Relaxed structures: ScZrPd4Ga2

In ScZrPd4Ga2, every Pd atom was replaced by Cu, Zn or Ag. Each began in the structure of ScZrPd4Ga2, and the atoms and the lattice relaxed within its symmetry.

ScZrPd4Ga2 (P-6m2), relaxed in r2SCAN+SOC:
{"group": "P-6m2", "cell": {"a": 4.28, "c": 8.574}, "sites": [["Ga", "2i", "2/3", "1/3", 0.2453], ["Pd", "2g", 0, 0, 0.3376], ["Pd", "2h", "1/3", "2/3", 0.1656], ["Sc", "1a", 0, 0, 0], ["Zr", "1d", "1/3", "2/3", 0.5]]}

ScZrCu4Ga2 (P-6m2), relaxed in r2SCAN+SOC:
{"group": "P-6m2", "cell": {"a": 4.178, "c": 8.003}, "sites": [["Cu", "2g", 0, 0, 0.3365], ["Cu", "2h", "1/3", "2/3", 0.1606], ["Ga", "2i", "2/3", "1/3", 0.2631], ["Sc", "1a", 0, 0, 0], ["Zr", "1d", "1/3", "2/3", 0.5]]}

ScZrZn4Ga2 (P-6m2), relaxed in PBEsol (doubtful: two programs disagree under PBEsol):
{"group": "P-6m2", "cell": {"a": 4.21, "c": 8.518}, "sites": [["Ga", "2i", "2/3", "1/3", 0.2534], ["Sc", "1a", 0, 0, 0], ["Zn", "2g", 0, 0, 0.3404], ["Zn", "2h", "1/3", "2/3", 0.1552], ["Zr", "1d", "1/3", "2/3", 0.5]]}

ScZrZn4Ga2 (P-6m2), relaxed in r2SCAN+SOC:
{"group": "P-6m2", "cell": {"a": 4.221, "c": 8.643}, "sites": [["Ga", "2i", "2/3", "1/3", 0.2538], ["Sc", "1a", 0, 0, 0], ["Zn", "2g", 0, 0, 0.3391], ["Zn", "2h", "1/3", "2/3", 0.1558], ["Zr", "1d", "1/3", "2/3", 0.5]]}

ScZrAg4Ga2 (P-6m2), relaxed in PBEsol:
{"group": "P-6m2", "cell": {"a": 4.454, "c": 8.503}, "sites": [["Ag", "2g", 0, 0, 0.332], ["Ag", "2h", "1/3", "2/3", 0.1613], ["Ga", "2i", "2/3", "1/3", 0.3128], ["Sc", "1a", 0, 0, 0], ["Zr", "1d", "1/3", "2/3", 0.5]]}

ScZrAg4Ga2 (P-6m2), relaxed in r2SCAN+SOC:
{"group": "P-6m2", "cell": {"a": 4.491, "c": 8.583}, "sites": [["Ag", "2g", 0, 0, 0.3304], ["Ag", "2h", "1/3", "2/3", 0.1609], ["Ga", "2i", "2/3", "1/3", 0.3197], ["Sc", "1a", 0, 0, 0], ["Zr", "1d", "1/3", "2/3", 0.5]]}

ScZrAg4Ga2 (P-6m2), held on the lattice of ScZrPd4Ga2, relaxed in r2SCAN:
{"group": "P-6m2", "cell": {"a": 4.281, "c": 8.575}, "sites": [["Ag", "2g", 0, 0, 0.3334], ["Ag", "2h", "1/3", "2/3", 0.1586], ["Ga", "2i", "2/3", "1/3", 0.2933], ["Sc", "1a", 0, 0, 0], ["Zr", "1d", "1/3", "2/3", 0.5]]}

ScZrAg4Ga2 (P-6m2), held on the lattice of ScZrPd4Ga2, relaxed in PBEsol:
{"group": "P-6m2", "cell": {"a": 4.261, "c": 8.483}, "sites": [["Ag", "2g", 0, 0, 0.3352], ["Ag", "2h", "1/3", "2/3", 0.159], ["Ga", "2i", "2/3", "1/3", 0.2846], ["Sc", "1a", 0, 0, 0], ["Zr", "1d", "1/3", "2/3", 0.5]]}

ScZrAg4Ga2 (P-6m2), held on the lattice of ScZrPd4Ga2, relaxed in r2SCAN+SOC:
{"group": "P-6m2", "cell": {"a": 4.28, "c": 8.574}, "sites": [["Ag", "2g", 0, 0, 0.3335], ["Ag", "2h", "1/3", "2/3", 0.1586], ["Ga", "2i", "2/3", "1/3", 0.2926], ["Sc", "1a", 0, 0, 0], ["Zr", "1d", "1/3", "2/3", 0.5]]}
